Relaxed structures: AgGaO2

A uniaxial stress strained AgGaO2 along [110]. Positive strain is tensile. Indices refer to the conventional cell of the ordered crystal (I-42d). The atoms and the rest of the lattice relaxed, so that the only stress is the imposed one.

AgGaO2 (I-42d), -2.4% uniaxial strain along [110], relaxed in HSE06:
{"group": "Fdd2", "cell": {"a": 7.053, "b": 7.238, "c": 8.556}, "sites": [["Ag", "8a", 0, 0, 0.0019], ["Ga", "8a", 0, 0, 0.5004], ["O", "16b", 0.0437, 0.2045, 0.6238]]}

AgGaO2 (I-42d), -2.4% uniaxial strain along [110], relaxed in PBEsol:
{"group": "Fdd2", "cell": {"a": 6.982, "b": 7.158, "c": 8.553}, "sites": [["Ag", "8a", 0, 0, 0.0049], ["Ga", "8a", 0, 0, 0.4994], ["O", "16b", 0.0397, 0.2084, 0.6228]]}

AgGaO2 (I-42d), -2.4% uniaxial strain along [110], relaxed in r2SCAN:
{"group": "Fdd2", "cell": {"a": 7.058, "b": 7.239, "c": 8.449}, "sites": [["Ag", "8a", 0, 0, 0.0033], ["Ga", "8a", 0, 0, 0.5001], ["O", "16b", 0.0427, 0.2056, 0.6233]]}

AgGaO2 (I-42d), -1.2% uniaxial strain along [110], relaxed in HSE06:
{"group": "Fdd2", "cell": {"a": 7.139, "b": 7.231, "c": 8.477}, "sites": [["Ag", "8a", 0, 0, 0.0008], ["Ga", "8a", 0, 0, 0.5002], ["O", "16b", 0.0442, 0.2049, 0.6245]]}

AgGaO2 (I-42d), -1.2% uniaxial strain along [110], relaxed in PBEsol:
{"group": "Fdd2", "cell": {"a": 7.067, "b": 7.156, "c": 8.466}, "sites": [["Ag", "8a", 0, 0, 0.0014], ["Ga", "8a", 0, 0, 0.5001], ["O", "16b", 0.0403, 0.2088, 0.6243]]}

AgGaO2 (I-42d), -1.2% uniaxial strain along [110], relaxed in r2SCAN:
{"group": "Fdd2", "cell": {"a": 7.145, "b": 7.235, "c": 8.363}, "sites": [["Ag", "8a", 0, 0, 0.0014], ["Ga", "8a", 0, 0, 0.5001], ["O", "16b", 0.0432, 0.206, 0.6243]]}

AgGaO2 (I-42d), +1.2% uniaxial strain along [110], relaxed in HSE06:
{"group": "Fdd2", "cell": {"a": 7.22, "b": 7.313, "c": 8.315}, "sites": [["Ag", "8a", 0, 0, 0.2503], ["Ga", "8a", 0, 0, 0.7504], ["O", "16b", 0.0443, 0.2047, 0.8747]]}

AgGaO2 (I-42d), +1.2% uniaxial strain along [110], relaxed in PBEsol:
{"group": "Fdd2", "cell": {"a": 7.152, "b": 7.239, "c": 8.286}, "sites": [["Ag", "8a", 0, 0, 0.2504], ["Ga", "8a", 0, 0, 0.7505], ["O", "16b", 0.0404, 0.2088, 0.8746]]}

AgGaO2 (I-42d), +1.2% uniaxial strain along [110], relaxed in r2SCAN:
{"group": "Fdd2", "cell": {"a": 7.228, "b": 7.318, "c": 8.186}, "sites": [["Ag", "8a", 0, 0, 0.2508], ["Ga", "8a", 0, 0, 0.7503], ["O", "16b", 0.0433, 0.2059, 0.8745]]}

AgGaO2 (I-42d), +2.4% uniaxial strain along [110], relaxed in HSE06:
{"group": "Fdd2", "cell": {"a": 7.213, "b": 7.399, "c": 8.236}, "sites": [["Ag", "8a", 0, 0, 0.25], ["Ga", "8a", 0, 0, 0.7509], ["O", "16b", 0.044, 0.204, 0.8745]]}

AgGaO2 (I-42d), +2.4% uniaxial strain along [110], relaxed in PBEsol:
{"group": "Fdd2", "cell": {"a": 7.152, "b": 7.325, "c": 8.194}, "sites": [["Ag", "8a", 0, 0, 0.2501], ["Ga", "8a", 0, 0, 0.7512], ["O", "16b", 0.0401, 0.2084, 0.8744]]}

AgGaO2 (I-42d), +2.4% uniaxial strain along [110], relaxed in r2SCAN:
{"group": "Fdd2", "cell": {"a": 7.225, "b": 7.405, "c": 8.096}, "sites": [["Ag", "8a", 0, 0, 0.2512], ["Ga", "8a", 0, 0, 0.7508], ["O", "16b", 0.0429, 0.2054, 0.874]]}

AgGaO2 (I-42d), +2.4% uniaxial strain along [110], other dimensions held, relaxed in HSE06:
{"group": "Fdd2", "cell": {"a": 7.226, "b": 7.399, "c": 8.396}, "sites": [["Ag", "8a", 0, 0, 0.2487], ["Ga", "8a", 0, 0, 0.7512], ["O", "16b", 0.0451, 0.2029, 0.8751]]}

AgGaO2 (I-42d), +2.4% uniaxial strain along [110], other dimensions held, relaxed in PBEsol:
{"group": "Fdd2", "cell": {"a": 7.153, "b": 7.325, "c": 8.377}, "sites": [["Ag", "8a", 0, 0, 0.2485], ["Ga", "8a", 0, 0, 0.7515], ["O", "16b", 0.0412, 0.2073, 0.875]]}

AgGaO2 (I-42d), +2.4% uniaxial strain along [110], other dimensions held, relaxed in r2SCAN:
{"group": "Fdd2", "cell": {"a": 7.231, "b": 7.405, "c": 8.275}, "sites": [["Ag", "8a", 0, 0, 0.2498], ["Ga", "8a", 0, 0, 0.751], ["O", "16b", 0.044, 0.2042, 0.8746]]}
